Relaxed structures: ZnP2

Biaxial strain was applied to ZnP2 in the (11-20) plane. Positive strain is tensile. The atoms and the rest of the lattice relaxed, so that the only stress is the imposed one.

ZnP2 (R3m), relaxed in r2SCAN (VASP):
{"group": "R3m", "cell": {"a": 3.326, "c": 14.913}, "sites": [["P", "3a", 0, 0, 0.2165], ["P", "3a", 0, 0, 0.4601], ["Zn", "3a", 0, 0, 0.0008]]}

ZnP2 (R3m), relaxed in PBEsol (GPAW):
{"group": "R3m", "cell": {"a": 3.286, "c": 14.84}, "sites": [["P", "3a", 0, 0, 0.2174], ["P", "3a", 0, 0, 0.4587], ["Zn", "3a", 0, 0, 0.0013]]}

ZnP2 (R3m), relaxed in BEEF-vdW (VASP):
{"group": "R3m", "cell": {"a": 3.357, "c": 15.269}, "sites": [["P", "3a", 0, 0, 0.2148], ["P", "3a", 0, 0, 0.4618], ["Zn", "3a", 0, 0, 0.0008]]}

ZnP2 (R3m), relaxed in LDA (SIESTA):
{"group": "R3m", "cell": {"a": 3.256, "c": 14.73}, "sites": [["P", "3a", 0, 0, 0.5419], ["P", "3a", 0, 0, 0.7821], ["Zn", "3a", 0, 0, 0.9987]]}

ZnP2 (R3m), -1% biaxial strain in the (11-20) plane, relaxed in r2SCAN (VASP):
{"group": "Cm", "cell": {"a": 5.702, "b": 3.355, "c": 5.277, "beta": 111.11}, "sites": [["P", "2a", 0.2192, 0, 0.6504], ["P", "2a", 0.4614, 0, 0.3788], ["Zn", "2a", 0.4969, 0.5, 0.0029]]}

ZnP2 (R3m), -1% biaxial strain in the (11-20) plane, relaxed in PBEsol (GPAW):
{"group": "Cm", "cell": {"a": 5.635, "b": 3.317, "c": 5.244, "beta": 110.99}, "sites": [["P", "2a", 0.2196, 0, 0.6533], ["P", "2a", 0.4603, 0, 0.3747], ["Zn", "2a", 0.4975, 0.5, 0.0042]]}

ZnP2 (R3m), -1% biaxial strain in the (11-20) plane, relaxed in BEEF-vdW (VASP):
{"group": "Cm", "cell": {"a": 5.757, "b": 3.385, "c": 5.397, "beta": 110.83}, "sites": [["P", "2a", 0.2179, 0, 0.6456], ["P", "2a", 0.464, 0, 0.3839], ["Zn", "2a", 0.4955, 0.5, 0.0027]]}

ZnP2 (R3m), -1% biaxial strain in the (11-20) plane, relaxed in LDA (SIESTA):
{"group": "Cm", "cell": {"a": 5.583, "b": 3.285, "c": 5.205, "beta": 110.95}, "sites": [["P", "2a", 0.2198, 0, 0.6548], ["P", "2a", 0.4596, 0, 0.3732], ["Zn", "2a", 0.498, 0.5, 0.0042]]}

ZnP2 (R3m), -0.5% biaxial strain in the (11-20) plane, relaxed in r2SCAN (VASP):
{"group": "Cm", "cell": {"a": 5.731, "b": 3.338, "c": 5.303, "beta": 111.11}, "sites": [["P", "2a", 0.2174, 0, 0.65], ["P", "2a", 0.4603, 0, 0.3796], ["Zn", "2a", 0.4997, 0.5, 0.0026]]}

ZnP2 (R3m), -0.5% biaxial strain in the (11-20) plane, relaxed in PBEsol (GPAW):
{"group": "Cm", "cell": {"a": 5.664, "b": 3.301, "c": 5.271, "beta": 110.99}, "sites": [["P", "2a", 0.2186, 0, 0.6528], ["P", "2a", 0.4594, 0, 0.3753], ["Zn", "2a", 0.4994, 0.5, 0.0041]]}

ZnP2 (R3m), -0.5% biaxial strain in the (11-20) plane, relaxed in BEEF-vdW (VASP):
{"group": "Cm", "cell": {"a": 5.787, "b": 3.369, "c": 5.424, "beta": 110.83}, "sites": [["P", "2a", 0.2162, 0, 0.645], ["P", "2a", 0.4627, 0, 0.3847], ["Zn", "2a", 0.4985, 0.5, 0.0025]]}

ZnP2 (R3m), -0.5% biaxial strain in the (11-20) plane, relaxed in LDA (SIESTA):
{"group": "Cm", "cell": {"a": 5.612, "b": 3.27, "c": 5.232, "beta": 110.95}, "sites": [["P", "2a", 0.2189, 0, 0.6543], ["P", "2a", 0.4589, 0, 0.3738], ["Zn", "2a", 0.4996, 0.5, 0.0041]]}

ZnP2 (R3m), +0.5% biaxial strain in the (11-20) plane, relaxed in r2SCAN (VASP):
{"group": "Cm", "cell": {"a": 5.789, "b": 3.313, "c": 5.357, "beta": 111.11}, "sites": [["P", "2a", 0.0401, 0.5, 0.6189], ["P", "2a", 0.2845, 0.5, 0.3512], ["Zn", "2a", 0.4979, 0.5, 0.9978]]}

ZnP2 (R3m), +0.5% biaxial strain in the (11-20) plane, relaxed in PBEsol (GPAW):
{"group": "Cm", "cell": {"a": 5.72, "b": 3.273, "c": 5.323, "beta": 110.99}, "sites": [["P", "2a", 0.0421, 0.5, 0.6233], ["P", "2a", 0.2838, 0.5, 0.3484], ["Zn", "2a", 0.4968, 0.5, 0.9961]]}

ZnP2 (R3m), +0.5% biaxial strain in the (11-20) plane, relaxed in BEEF-vdW (VASP):
{"group": "Cm", "cell": {"a": 5.845, "b": 3.346, "c": 5.479, "beta": 110.83}, "sites": [["P", "2a", 0.0391, 0.5, 0.6134], ["P", "2a", 0.287, 0.5, 0.3564], ["Zn", "2a", 0.4965, 0.5, 0.9981]]}

ZnP2 (R3m), +0.5% biaxial strain in the (11-20) plane, relaxed in LDA (SIESTA):
{"group": "Cm", "cell": {"a": 5.668, "b": 3.243, "c": 5.284, "beta": 110.95}, "sites": [["P", "2a", 0.0425, 0.5, 0.625], ["P", "2a", 0.283, 0.5, 0.3467], ["Zn", "2a", 0.4971, 0.5, 0.9961]]}

ZnP2 (R3m), +1% biaxial strain in the (11-20) plane, relaxed in r2SCAN (VASP):
{"group": "Cm", "cell": {"a": 5.818, "b": 3.303, "c": 5.383, "beta": 111.11}, "sites": [["P", "2a", 0.0403, 0.5, 0.6181], ["P", "2a", 0.2855, 0.5, 0.3518], ["Zn", "2a", 0.4968, 0.5, 0.998]]}

ZnP2 (R3m), +1% biaxial strain in the (11-20) plane, relaxed in PBEsol (GPAW):
{"group": "Cm", "cell": {"a": 5.749, "b": 3.26, "c": 5.35, "beta": 110.99}, "sites": [["P", "2a", 0.0427, 0.5, 0.6226], ["P", "2a", 0.285, 0.5, 0.349], ["Zn", "2a", 0.4949, 0.5, 0.9962]]}

ZnP2 (R3m), +1% biaxial strain in the (11-20) plane, relaxed in BEEF-vdW (VASP):
{"group": "Cm", "cell": {"a": 5.874, "b": 3.335, "c": 5.506, "beta": 110.83}, "sites": [["P", "2a", 0.0402, 0.5, 0.6123], ["P", "2a", 0.2889, 0.5, 0.357], ["Zn", "2a", 0.4935, 0.5, 0.9985]]}

ZnP2 (R3m), +1% biaxial strain in the (11-20) plane, relaxed in LDA (SIESTA):
{"group": "Cm", "cell": {"a": 5.696, "b": 3.232, "c": 5.311, "beta": 110.95}, "sites": [["P", "2a", 0.043, 0.5, 0.6243], ["P", "2a", 0.2839, 0.5, 0.3473], ["Zn", "2a", 0.4957, 0.5, 0.9962]]}

ZnP2 (R3m), +1% biaxial strain in the (11-20) plane, other dimensions held, relaxed in r2SCAN (VASP):
{"group": "Cm", "cell": {"a": 5.818, "b": 3.326, "c": 5.383, "beta": 111.11}, "sites": [["P", "2a", 0.0397, 0.5, 0.6178], ["P", "2a", 0.2848, 0.5, 0.3518], ["Zn", "2a", 0.498, 0.5, 0.9982]]}

ZnP2 (R3m), +1% biaxial strain in the (11-20) plane, other dimensions held, relaxed in PBEsol (GPAW):
{"group": "Cm", "cell": {"a": 5.749, "b": 3.286, "c": 5.35, "beta": 110.99}, "sites": [["P", "2a", 0.0418, 0.5, 0.6224], ["P", "2a", 0.2842, 0.5, 0.3491], ["Zn", "2a", 0.4966, 0.5, 0.9963]]}

ZnP2 (R3m), +1% biaxial strain in the (11-20) plane, other dimensions held, relaxed in BEEF-vdW (VASP):
{"group": "Cm", "cell": {"a": 5.874, "b": 3.358, "c": 5.506, "beta": 110.83}, "sites": [["P", "2a", 0.0397, 0.5, 0.6119], ["P", "2a", 0.2887, 0.5, 0.3572], ["Zn", "2a", 0.4943, 0.5, 0.9987]]}

ZnP2 (R3m), +1% biaxial strain in the (11-20) plane, other dimensions held, relaxed in LDA (SIESTA):
{"group": "Cm", "cell": {"a": 5.696, "b": 3.256, "c": 5.311, "beta": 110.95}, "sites": [["P", "2a", 0.0423, 0.5, 0.6242], ["P", "2a", 0.2834, 0.5, 0.3473], ["Zn", "2a", 0.4969, 0.5, 0.9963]]}
